Relaxed structures: K2NiF6

Films of K2NiF6 with (110) faces were cut to different thicknesses. Each has the bulk's composition, and bare surfaces. The in-plane lattice was held at the bulk's, and all atoms relaxed.

K2NiF6 (Fm-3m), relaxed in PBEsol+U (SIESTA):
{"group": "Fm-3m", "cell": {"a": 8.072}, "sites": [["F", "24e", 0, 0, 0.2218], ["K", "8c", 0.25, 0.25, 0.25], ["Ni", "4a", 0, 0, 0]]}

The (110) surface of K2NiF6 (Fm-3m), 5.7 Å film, relaxed in HSE06 (our DFT code):
18
Lattice="5.8022 0 0 0 8.2055 0 0 0 18.377" pbc="T T F"
F 1.623 4.103 6.663
F 4.179 4.103 6.663
K 0 2.214 7.819
K 0 5.991 7.819
F 2.901 2.334 7.887
Ni 2.901 4.103 7.87
F 2.901 5.871 7.887
F 1.656 4.103 9.146
F 4.146 4.103 9.146
F 1.245 0 9.232
F 4.557 0 9.232
Ni 0 0 10.507
F 0 1.769 10.49
F 0 6.437 10.49
K 2.901 1.889 10.558
K 2.901 6.317 10.558
F 1.278 0 11.714
F 4.524 0 11.714

The (110) surface of K2NiF6 (Fm-3m), 5.7 Å film, relaxed in PBEsol (Quantum ESPRESSO):
18
Lattice="5.7035 0 0 0 8.0659 0 0 0 18.377" pbc="T T F"
F 1.56 4.033 6.65
F 4.143 4.033 6.65
K 0 2.161 7.83
K 0 5.905 7.83
F 2.852 2.246 7.887
Ni 2.852 4.033 7.87
F 2.852 5.82 7.887
F 1.257 0 9.218
F 4.446 0 9.218
F 1.595 4.033 9.159
F 4.109 4.033 9.159
Ni 0 0 10.508
F 0 1.787 10.49
K 2.852 1.872 10.547
K 2.852 6.194 10.547
F 0 6.279 10.49
F 1.292 0 11.728
F 4.412 0 11.728

The (110) surface of K2NiF6 (Fm-3m), 5.7 Å film, relaxed in r2SCAN (our DFT code):
18
Lattice="5.6862 0 0 0 8.0415 0 0 0 18.377" pbc="T T F"
F 1.561 4.021 6.65
F 4.125 4.021 6.65
K 0 2.141 7.826
K 0 5.901 7.826
F 2.843 2.243 7.884
Ni 2.843 4.021 7.865
F 2.843 5.799 7.884
F 1.591 4.021 9.148
F 4.096 4.021 9.148
F 1.252 0 9.229
F 4.434 0 9.229
Ni 0 0 10.513
F 0 1.778 10.493
F 0 6.263 10.493
K 2.843 1.88 10.551
K 2.843 6.162 10.551
F 1.282 0 11.727
F 4.404 0 11.727

The (110) surface of K2NiF6 (Fm-3m), 5.7 Å film, relaxed in r2SCAN+rVV10 (our DFT code):
18
Lattice="5.6138 0 0 0 7.9392 0 0 0 18.377" pbc="T T F"
F 1.529 3.97 6.644
F 4.085 3.97 6.644
K 0 2.091 7.825
K 0 5.848 7.825
F 2.807 2.193 7.88
Ni 2.807 3.97 7.859
F 2.807 5.747 7.88
F 1.556 3.97 9.142
F 4.058 3.97 9.142
F 1.251 0 9.235
F 4.363 0 9.235
Ni 0 0 10.518
F 0 1.777 10.497
F 0 6.162 10.497
K 2.807 1.878 10.552
K 2.807 6.061 10.552
F 1.278 0 11.733
F 4.336 0 11.733

The (110) surface of K2NiF6 (Fm-3m), 5.7 Å film, relaxed in PBEsol+U (SIESTA):
18
Lattice="5.7065 0 0 0 8.0702 0 0 0 18.377" pbc="T T F"
F 1.559 4.035 6.649
F 4.147 4.035 6.649
K 0 2.16 7.834
K 0 5.91 7.834
F 2.853 2.244 7.888
Ni 2.853 4.035 7.871
F 2.853 5.826 7.888
F 1.26 0 9.21
F 4.447 0 9.21
F 1.594 4.035 9.167
F 4.113 4.035 9.167
Ni 0 0 10.506
F 0 1.791 10.489
K 2.853 1.875 10.543
K 2.853 6.195 10.543
F 0 6.279 10.489
F 1.294 0 11.728
F 4.412 0 11.728

The (110) surface of K2NiF6 (Fm-3m), 8.6 Å film, relaxed in HSE06 (our DFT code):
27
Lattice="5.8022 0 0 0 8.2055 0 0 0 21.229" pbc="T T F"
F 1.62 4.103 6.571
F 4.182 4.103 6.571
K 0 2.227 7.819
F 2.901 2.332 7.807
Ni 2.901 4.103 7.774
F 2.901 5.873 7.807
K 0 5.979 7.819
F 1.644 4.103 9.039
F 4.158 4.103 9.039
F 1.241 0 9.355
F 4.561 0 9.355
Ni 0 0 10.614
F 0 1.766 10.614
K 2.901 2.064 10.614
K 2.901 6.141 10.614
F 0 6.439 10.614
F 1.241 0 11.874
F 4.561 0 11.874
F 1.644 4.103 12.19
F 4.158 4.103 12.19
K 0 2.227 13.41
F 2.901 2.332 13.422
F 2.901 5.873 13.422
K 0 5.979 13.41
Ni 2.901 4.103 13.455
F 1.62 4.103 14.658
F 4.182 4.103 14.658

The (110) surface of K2NiF6 (Fm-3m), 8.6 Å film, relaxed in PBEsol (Quantum ESPRESSO):
27
Lattice="5.7035 0 0 0 8.0659 0 0 0 21.229" pbc="T T F"
F 1.555 4.033 6.586
F 4.148 4.033 6.586
K 0 2.174 7.848
F 2.852 2.244 7.832
Ni 2.852 4.033 7.799
F 2.852 5.822 7.832
K 0 5.892 7.848
F 1.584 4.033 9.078
F 4.119 4.033 9.078
F 1.252 0 9.339
F 4.451 0 9.339
Ni 0 0 10.614
F 0 1.785 10.614
K 2.852 2.033 10.614
K 2.852 6.033 10.614
F 0 6.281 10.614
F 1.252 0 11.89
F 4.451 0 11.89
F 1.584 4.033 12.151
F 4.119 4.033 12.151
K 0 2.174 13.381
F 2.852 2.244 13.397
Ni 2.852 4.033 13.43
F 2.852 5.822 13.397
K 0 5.892 13.381
F 1.555 4.033 14.643
F 4.148 4.033 14.643

The (110) surface of K2NiF6 (Fm-3m), 8.6 Å film, relaxed in r2SCAN (our DFT code):
27
Lattice="5.6862 0 0 0 8.0415 0 0 0 21.229" pbc="T T F"
F 1.557 4.021 6.602
F 4.129 4.021 6.602
K 0 2.152 7.849
F 2.843 2.241 7.844
Ni 2.843 4.021 7.812
F 2.843 5.801 7.844
K 0 5.889 7.849
F 1.582 4.021 9.085
F 4.105 4.021 9.085
F 1.248 0 9.347
F 4.439 0 9.347
Ni 0 0 10.614
F 0 1.776 10.614
K 2.843 2.025 10.614
K 2.843 6.016 10.614
F 0 6.266 10.614
F 1.248 0 11.882
F 4.439 0 11.882
F 1.582 4.021 12.144
F 4.105 4.021 12.144
K 0 2.152 13.38
F 2.843 2.241 13.385
Ni 2.843 4.021 13.417
F 2.843 5.801 13.385
K 0 5.889 13.38
F 1.557 4.021 14.627
F 4.129 4.021 14.627

The (110) surface of K2NiF6 (Fm-3m), 8.6 Å film, relaxed in r2SCAN+rVV10 (our DFT code):
27
Lattice="5.6138 0 0 0 7.9392 0 0 0 21.229" pbc="T T F"
F 1.525 3.97 6.616
F 4.089 3.97 6.616
Ni 2.807 3.97 7.827
K 0 2.103 7.859
F 2.807 2.191 7.859
F 2.807 5.748 7.859
K 0 5.836 7.859
F 1.547 3.97 9.1
F 4.066 3.97 9.1
F 1.246 0 9.348
F 4.367 0 9.348
Ni 0 0 10.614
F 0 1.774 10.614
K 2.807 2.005 10.614
K 2.807 5.934 10.614
F 0 6.165 10.614
F 1.246 0 11.881
F 4.367 0 11.881
F 1.547 3.97 12.129
F 4.066 3.97 12.129
K 0 2.103 13.37
F 2.807 2.191 13.37
Ni 2.807 3.97 13.402
F 2.807 5.748 13.37
K 0 5.836 13.37
F 1.525 3.97 14.613
F 4.089 3.97 14.613

The (110) surface of K2NiF6 (Fm-3m), 8.6 Å film, relaxed in PBEsol+U (SIESTA):
27
Lattice="5.7065 0 0 0 8.0702 0 0 0 21.229" pbc="T T F"
F 1.555 4.035 6.593
F 4.152 4.035 6.593
F 2.853 2.242 7.843
Ni 2.853 4.035 7.81
F 2.853 5.828 7.843
K 0 2.172 7.855
K 0 5.898 7.855
F 1.583 4.035 9.093
F 4.124 4.035 9.093
F 1.255 0 9.335
F 4.451 0 9.335
Ni 0 0 10.614
F 0 1.789 10.614
K 2.853 2.03 10.614
K 2.853 6.04 10.614
F 0 6.281 10.614
F 1.255 0 11.894
F 4.451 0 11.894
F 1.583 4.035 12.136
F 4.124 4.035 12.136
K 0 2.172 13.374
F 2.853 2.242 13.386
Ni 2.853 4.035 13.419
F 2.853 5.828 13.386
K 0 5.898 13.374
F 1.555 4.035 14.636
F 4.152 4.035 14.636

The (110) surface of K2NiF6 (Fm-3m), 11.4 Å film, relaxed in PBEsol+U (SIESTA):
36
Lattice="5.7065 0 0 0 8.0702 0 0 0 24.0809" pbc="T T F"
F 1.557 4.035 6.611
F 4.149 4.035 6.611
K 0 2.171 7.843
Ni 2.853 4.035 7.832
K 0 5.899 7.843
F 2.853 2.243 7.864
F 2.853 5.827 7.864
F 1.584 4.035 9.116
F 4.122 4.035 9.116
F 1.257 0 9.281
F 4.45 0 9.281
Ni 0 0 10.558
F 0 1.79 10.57
K 2.853 2.026 10.63
K 2.853 6.044 10.63
F 0 6.28 10.57
F 1.266 0 11.825
F 4.441 0 11.825
F 1.588 4.035 12.256
F 4.119 4.035 12.256
K 0 2.009 13.451
F 2.853 2.245 13.51
Ni 2.853 4.035 13.522
F 2.853 5.825 13.51
K 0 6.061 13.451
F 1.596 4.035 14.8
F 4.11 4.035 14.8
F 1.269 0 14.965
F 4.437 0 14.965
Ni 0 0 16.249
F 0 1.792 16.217
K 2.853 1.864 16.238
K 2.853 6.206 16.238
F 0 6.278 16.217
F 1.296 0 17.469
F 4.41 0 17.469
